Monoclinic Tl2ZnSnS4 from first principles

This crystal was built from Tl2ZnTiS4 (C2/m; itself made from TlBiSe2 by substitution) by replacing Ti by Sn.

PBE: plane-wave DFT (VASP), gave the structure
MACE-MPA-0: machine-learned potential, relaxed for itself

Computing times, on virtual CPUs of a shared server
Method | k-points | One run
PBE (VASP) | 7×7×4 | 4.4 min on 2 CPUs
MACE-MPA-0 | n/a | under 1 s on 1 CPU
One run is the wall time to compute the 8-atom cell from scratch, at fixed geometry with those k-points, plus any analysis of its bands, orbitals and charges, which differs between methods.

Spin-orbit coupling is left out of the properties listed below, though the crystal holds Tl. The formation energy's elemental references include the S8 molecule. In PBE, the valence edge lies off the points of symmetry and was only roughly located, which at times puts the hole mass 10% or more off.

Property | PBE | MACE-MPA-0
Band gap (eV) | 0.77 | n/a
Formation energy (eV/atom) | −0.421 | −0.436
Volume per atom (Å³) | 24.21 | 24.22
Bulk modulus (GPa) | n/a | 24
Harmonic-mean hole mass (m_e) | 0.49 | n/a

In PBE the gap is indirect; the valence edge is mainly S p; the conduction edge is mainly S p and Sn s.

At 0 K, MACE-MPA-0 finds no imaginary vibration in a supercell of 64 atoms.

The crystal is monoclinic (C2/m). Its primitive cell in POSCAR format:
Tl2ZnSnS4
1.0
7.9189 -1.8914 0.0474
7.9189 1.8914 0.0474
-0.8332 0 6.4616
S Sn Zn Tl
4 1 1 2
Direct
0.0935 0.0935 0.364
0.4144 0.4144 0.1395
0.5856 0.5856 0.8605
0.9065 0.9065 0.636
0.5 0.5 0.5
0 0 0
0.7792 0.7792 0.2497
0.2208 0.2208 0.7503

Tl has 3 S at 3.01 to 3.03 Å; Zn has 6 S at 2.56 to 2.64 Å; Sn has 6 S at 2.56 to 2.62 Å.